Relaxed structures: Cr5Al8

In Cr5Al8, one Cr atom in 10 (next to 3 Al and 9 Cr) was replaced by Mn, Fe or Mo. All runs used one cell of 26 atoms, in which the atoms and the lattice relaxed.

Cr5Al8 (R3m), spin-polarized, relaxed in PBEsol:
{"group": "R3m", "cell": {"a": 12.754, "c": 7.673}, "sites": [["Al", "3a", 0, 0, 0.4949], ["Al", "9b", 0.0728, 0.1455, 0.7821], ["Al", "9b", 0.0952, 0.5476, 0.1007], ["Al", "9b", 0.2155, 0.4311, 0.2449], ["Al", "18c", 0.0465, 0.3354, 0.8624], ["Cr", "3a", 0, 0, 0.0417], ["Cr", "9b", 0.1062, 0.5531, 0.76], ["Cr", "9b", 0.1467, 0.0733, 0.2476], ["Cr", "9b", 0.2189, 0.4379, 0.6152]]}

Mn substituting for Cr (next to 3 Al and 9 Cr) in Cr5Al8 (R3m), 1 in 10, spin-polarized, relaxed in PBEsol:
{"group": "R3m", "cell": {"a": 12.713, "c": 7.683}, "sites": [["Al", "3a", 0, 0, 0.4957], ["Al", "9b", 0.0719, 0.1438, 0.7808], ["Al", "9b", 0.0948, 0.5474, 0.1018], ["Al", "9b", 0.2152, 0.4303, 0.2426], ["Al", "18c", 0.0475, 0.3352, 0.8636], ["Cr", "9b", 0.1107, 0.5553, 0.7611], ["Cr", "9b", 0.1457, 0.0728, 0.2484], ["Cr", "9b", 0.2197, 0.4394, 0.616], ["Mn", "3a", 0, 0, 0.0326]]}

Fe substituting for Cr (next to 3 Al and 9 Cr) in Cr5Al8 (R3m), 1 in 10, spin-polarized, relaxed in PBEsol:
{"group": "R3m", "cell": {"a": 12.694, "c": 7.69}, "sites": [["Al", "3a", 0, 0, 0.5035], ["Al", "9b", 0.097, 0.5485, 0.091], ["Al", "9b", 0.1442, 0.0721, 0.219], ["Al", "9b", 0.2141, 0.4281, 0.2321], ["Al", "18c", 0.0022, 0.3815, 0.4692], ["Cr", "9b", 0.0727, 0.1454, 0.7503], ["Cr", "9b", 0.1059, 0.553, 0.7182], ["Cr", "9b", 0.2211, 0.1105, 0.9047], ["Fe", "3a", 0, 0, 0.9734]]}

Mo substituting for Cr (next to 3 Al and 9 Cr) in Cr5Al8 (R3m), 1 in 10, spin-polarized, relaxed in PBEsol:
{"group": "R3m", "cell": {"a": 12.766, "c": 7.814}, "sites": [["Al", "3a", 0, 0, 0.504], ["Al", "9b", 0.08, 0.1601, 0.7737], ["Al", "9b", 0.0953, 0.5476, 0.0935], ["Al", "9b", 0.2158, 0.4315, 0.2408], ["Al", "18c", 0.0495, 0.3419, 0.8701], ["Cr", "9b", 0.1033, 0.5517, 0.7566], ["Cr", "9b", 0.1435, 0.0717, 0.2619], ["Cr", "9b", 0.2167, 0.4335, 0.6111], ["Mo", "3a", 0, 0, 0.0244]]}
